Relaxed structures: SnSe3

Films of SnSe3 were cut with (010) or (100) faces. Each has the bulk's composition, and bare surfaces. The in-plane lattice was held at the bulk's, and all atoms relaxed.

SnSe3 (P21/m), relaxed in rMS-RPBEl (VASP) (doubtful: it relaxed to a cell whose proportions differ from the given one's by over 8%):
{"group": "P2_1/m", "cell": {"a": 6.11, "b": 4.157, "c": 10.339, "beta": 105.69}, "sites": [["Se", "2e", 0.1495, 0.25, 0.1466], ["Se", "2e", 0.2174, 0.75, 0.9518], ["Se", "2e", 0.2831, 0.25, 0.5928], ["Sn", "2e", 0.1873, 0.75, 0.4065]]}

The (010) surface of SnSe3 (P21/m), 8.2 Å film, relaxed in PBEsol (GPAW):
16
Lattice="9.3017 -0.0017 0 -1.5662 5.5582 0 0 0 19.1345" pbc="T T F"
Se 5.112 1.665 6.469
Se -0.054 1.788 6.484
Se 1.49 0.178 6.618
Sn 4.391 4.377 6.614
Se 7.986 4.058 8.217
Sn 3.441 1.205 8.395
Se 6.164 5.427 8.436
Se 2.561 3.865 8.596
Se 5.174 1.692 10.539
Se 1.571 0.129 10.698
Sn 4.295 4.352 10.739
Se -0.25 1.499 10.917
Sn 3.345 1.18 12.52
Se 6.245 5.378 12.517
Se 7.789 3.769 12.65
Se 2.624 3.892 12.665

The (010) surface of SnSe3 (P21/m), 8.2 Å film, relaxed in r2SCAN (VASP):
16
Lattice="9.8638 -0.147 0 -1.7477 5.6561 0 0 0 19.1345" pbc="T T F"
Sn 4.467 4.008 6.326
Se 0.253 1.883 6.462
Se 5.139 1.412 6.791
Se 1.532 0.118 6.922
Se 8.118 3.952 8.098
Se 6.22 5.276 8.121
Se 2.775 3.831 8.508
Sn 3.418 1.19 8.708
Sn 4.698 4.319 10.426
Se 5.341 1.679 10.627
Se 1.896 0.233 11.014
Se -0.002 1.557 11.037
Se 6.585 5.391 12.213
Se 2.977 4.098 12.343
Se 7.863 3.626 12.673
Sn 3.649 1.501 12.808

The (100) surface of SnSe3 (P21/m), 11.1 Å film, relaxed in PBEsol (GPAW):
16
Lattice="4.0887 0 0 0 9.3017 0 0 0 21.9655" pbc="T T F"
Se 3.067 1.561 6.533
Se 3.067 7.373 6.563
Sn 1.022 3.389 6.747
Se 3.067 5.565 7.833
Se 1.022 8.519 8.298
Sn 3.067 1.301 9.312
Se 1.022 3.188 9.496
Se 1.022 6.719 9.59
Se 3.067 7.189 12.375
Se 3.067 1.418 12.469
Sn 1.022 3.305 12.653
Se 3.067 5.389 13.668
Se 1.022 8.343 14.133
Sn 3.067 1.217 15.218
Se 1.022 3.045 15.432
Se 1.022 6.535 15.403
